Relaxed structures: SnGe3

The amount of Al in SnGe3 was varied, by putting it in place of one Ge atom (site 3 of 3) in cells of 32 and 8 atoms. In each cell the atoms and the lattice relaxed.

SnGe3 (R-3m), relaxed in revTPSS (VASP):
{"group": "R-3m", "cell": {"a": 4.193, "c": 41.122}, "sites": [["Ge", "6c", 0, 0, 0.0302], ["Ge", "6c", 0, 0, 0.2246], ["Ge", "6c", 0, 0, 0.2847], ["Sn", "6c", 0, 0, 0.4656]]}

SnGe3 (R-3m), relaxed in HSE06 (our DFT code):
{"group": "R-3m", "cell": {"a": 4.182, "c": 41.008}, "sites": [["Ge", "6c", 0, 0, 0.0301], ["Ge", "6c", 0, 0, 0.2245], ["Ge", "6c", 0, 0, 0.2845], ["Sn", "6c", 0, 0, 0.4656]]}

SnGe3 (R-3m), relaxed in HSE03 (our DFT code):
{"group": "R-3m", "cell": {"a": 4.191, "c": 41.073}, "sites": [["Ge", "6c", 0, 0, 0.0302], ["Ge", "6c", 0, 0, 0.2245], ["Ge", "6c", 0, 0, 0.2845], ["Sn", "6c", 0, 0, 0.4655]]}

SnGe3 (R-3m), relaxed in LDA (CP2K):
{"group": "R-3m", "cell": {"a": 4.111, "c": 40.243}, "sites": [["Ge", "6c", 0, 0, 0.0302], ["Ge", "6c", 0, 0, 0.2243], ["Ge", "6c", 0, 0, 0.2845], ["Sn", "6c", 0, 0, 0.4656]]}

Al substituting for Ge (site 3 of 3) in SnGe3 (R-3m), 4.17% Al, relaxed in r2SCAN (our DFT code):
{"group": "R3m", "cell": {"a": 8.337, "c": 41.256}, "sites": [["Al", "3a", 0, 0, 0.7735], ["Ge", "3a", 0, 0, 0.0301], ["Ge", "3a", 0, 0, 0.2253], ["Ge", "3a", 0, 0, 0.2844], ["Ge", "3a", 0, 0, 0.7144], ["Ge", "3a", 0, 0, 0.9701], ["Ge", "9b", 0.0002, 0.5001, 0.2846], ["Ge", "9b", 0.0015, 0.5008, 0.9699], ["Ge", "9b", 0.0037, 0.5018, 0.7755], ["Ge", "9b", 0.1667, 0.3334, 0.5582], ["Ge", "9b", 0.1668, 0.3335, 0.049], ["Ge", "9b", 0.167, 0.334, 0.3629], ["Sn", "3a", 0, 0, 0.4652], ["Sn", "3a", 0, 0, 0.5342], ["Sn", "9b", 0.004, 0.502, 0.4664], ["Sn", "9b", 0.1675, 0.335, 0.8679]]}

Al substituting for Ge (site 3 of 3) in SnGe3 (R-3m), 4.17% Al, relaxed in PBEsol (our DFT code):
{"group": "R3m", "cell": {"a": 8.328, "c": 41.167}, "sites": [["Al", "3a", 0, 0, 0.2268], ["Ge", "3a", 0, 0, 0.03], ["Ge", "3a", 0, 0, 0.286], ["Ge", "3a", 0, 0, 0.7156], ["Ge", "3a", 0, 0, 0.7748], ["Ge", "3a", 0, 0, 0.9699], ["Ge", "9b", 0.0001, 0.5001, 0.2844], ["Ge", "9b", 0.0002, 0.5001, 0.9703], ["Ge", "9b", 0.1668, 0.3336, 0.1083], ["Ge", "9b", 0.1668, 0.3337, 0.0486], ["Ge", "9b", 0.1675, 0.3351, 0.3635], ["Ge", "9b", 0.1688, 0.3376, 0.5578], ["Sn", "3a", 0, 0, 0.466], ["Sn", "3a", 0, 0, 0.5349], ["Sn", "9b", 0.0013, 0.5007, 0.4655], ["Sn", "9b", 0.1691, 0.3382, 0.8669]]}

Al substituting for Ge (site 3 of 3) in SnGe3 (R-3m), 4.17% Al, relaxed in HSE06 (our DFT code):
{"group": "R3m", "cell": {"a": 8.337, "c": 41.314}, "sites": [["Al", "3a", 0, 0, 0.7736], ["Ge", "3a", 0, 0, 0.03], ["Ge", "3a", 0, 0, 0.2251], ["Ge", "3a", 0, 0, 0.2842], ["Ge", "3a", 0, 0, 0.7146], ["Ge", "3a", 0, 0, 0.97], ["Ge", "9b", 0, 0.5, 0.2247], ["Ge", "9b", 0.0003, 0.5001, 0.2844], ["Ge", "9b", 0.0015, 0.5008, 0.9699], ["Ge", "9b", 0.0035, 0.5018, 0.7756], ["Ge", "9b", 0.1668, 0.3336, 0.0491], ["Ge", "9b", 0.167, 0.334, 0.3629], ["Sn", "3a", 0, 0, 0.4654], ["Sn", "3a", 0, 0, 0.5341], ["Sn", "9b", 0.0037, 0.5019, 0.4666], ["Sn", "9b", 0.1675, 0.3349, 0.8678]]}

Al substituting for Ge (site 3 of 3) in SnGe3 (R-3m), 4.17% Al, relaxed in HSE03 (our DFT code):
{"group": "R3m", "cell": {"a": 8.354, "c": 41.384}, "sites": [["Al", "3a", 0, 0, 0.7737], ["Ge", "3a", 0, 0, 0.0301], ["Ge", "3a", 0, 0, 0.2251], ["Ge", "3a", 0, 0, 0.2842], ["Ge", "3a", 0, 0, 0.7146], ["Ge", "3a", 0, 0, 0.97], ["Ge", "9b", 0.0002, 0.5001, 0.2844], ["Ge", "9b", 0.0015, 0.5007, 0.9699], ["Ge", "9b", 0.0035, 0.5018, 0.7756], ["Ge", "9b", 0.1667, 0.3333, 0.5581], ["Ge", "9b", 0.1668, 0.3336, 0.0491], ["Ge", "9b", 0.167, 0.334, 0.3629], ["Sn", "3a", 0, 0, 0.4654], ["Sn", "3a", 0, 0, 0.5341], ["Sn", "9b", 0.0038, 0.5019, 0.4665], ["Sn", "9b", 0.1675, 0.3349, 0.8678]]}

Al substituting for Ge (site 3 of 3) in SnGe3 (R-3m), 4.17% Al, relaxed in LDA (CP2K):
{"group": "R3m", "cell": {"a": 8.205, "c": 40.501}, "sites": [["Al", "3a", 0, 0, 0.2262], ["Ge", "3a", 0, 0, 0.03], ["Ge", "3a", 0, 0, 0.2856], ["Ge", "3a", 0, 0, 0.7157], ["Ge", "3a", 0, 0, 0.775], ["Ge", "3a", 0, 0, 0.9698], ["Ge", "9b", 0.0002, 0.5001, 0.2843], ["Ge", "9b", 0.0005, 0.5003, 0.9704], ["Ge", "9b", 0.1667, 0.3333, 0.1087], ["Ge", "9b", 0.1668, 0.3336, 0.0488], ["Ge", "9b", 0.1675, 0.335, 0.3636], ["Ge", "9b", 0.1685, 0.337, 0.5576], ["Sn", "3a", 0, 0, 0.4659], ["Sn", "3a", 0, 0, 0.5346], ["Sn", "9b", 0.0016, 0.5008, 0.4655], ["Sn", "9b", 0.1687, 0.3374, 0.8668]]}

Al substituting for Ge (site 3 of 3) in SnGe3 (R-3m), 16.7% Al, relaxed in r2SCAN (our DFT code):
8
Lattice="-4.123 0 0 2.0615 -3.5706 0 2.0615 1.1902 14.0704" pbc="T T T"
Ge 0 0 1.27
Ge 0 -2.38 2.065
Ge 0 -2.38 4.514
Sn -2.062 -1.19 5.549
Sn 2.062 -1.19 8.35
Al 0 0 9.587
Ge 0 0 12.068
Ge 0 -2.38 12.878

Al substituting for Ge (site 3 of 3) in SnGe3 (R-3m), 16.7% Al, relaxed in PBEsol (our DFT code):
8
Lattice="-4.1097 0 0 2.0548 -3.5591 0 2.0548 1.1864 14.0763" pbc="T T T"
Ge 0 0 1.268
Ge 0 -2.373 2.064
Ge 0 -2.373 4.512
Sn -2.055 -1.186 5.559
Sn 2.055 -1.186 8.351
Al 0 0 9.594
Ge 0 0 12.075
Ge 0 -2.373 12.882

Al substituting for Ge (site 3 of 3) in SnGe3 (R-3m), 16.7% Al, relaxed in revTPSS (VASP):
8
Lattice="-4.1233 0 0 2.0617 -3.5709 0 2.0617 1.1903 14.1577" pbc="T T T"
Ge 0 0 1.274
Ge 0 -2.381 2.077
Ge 0 -2.381 4.539
Sn -2.062 -1.19 5.595
Sn 2.062 -1.19 8.395
Al 0 0 9.654
Ge 0 0 12.14
Ge 0 -2.381 12.957

Al substituting for Ge (site 3 of 3) in SnGe3 (R-3m), 16.7% Al, relaxed in HSE06 (our DFT code):
8
Lattice="-4.1218 0 0 2.0609 -3.5696 0 2.0609 1.1899 14.1078" pbc="T T T"
Ge 0 0 1.279
Ge 0 -2.38 2.073
Ge 0 -2.38 4.529
Sn -2.061 -1.19 5.552
Sn 2.061 -1.19 8.346
Al 0 0 9.625
Ge 0 0 12.109
Ge 0 -2.38 12.918

Al substituting for Ge (site 3 of 3) in SnGe3 (R-3m), 16.7% Al, relaxed in HSE03 (our DFT code):
8
Lattice="-4.1298 0 0 2.0649 -3.5765 0 2.0649 1.1922 14.1256" pbc="T T T"
Ge 0 0 1.279
Ge 0 -2.384 2.075
Ge 0 -2.384 4.535
Sn -2.065 -1.192 5.563
Sn 2.065 -1.192 8.364
Al 0 0 9.633
Ge 0 0 12.122
Ge 0 -2.384 12.932

Al substituting for Ge (site 3 of 3) in SnGe3 (R-3m), 16.7% Al, relaxed in LDA (CP2K):
8
Lattice="-4.0561 0 0 2.028 -3.5127 0 2.028 1.1709 13.8395" pbc="T T T"
Ge 0 0 1.254
Ge 0 -2.342 2.037
Ge 0 -2.342 4.451
Sn -2.028 -1.171 5.457
Sn 2.028 -1.171 8.2
Al 0 0 9.419
Ge 0 0 11.87
Ge 0 -2.342 12.669
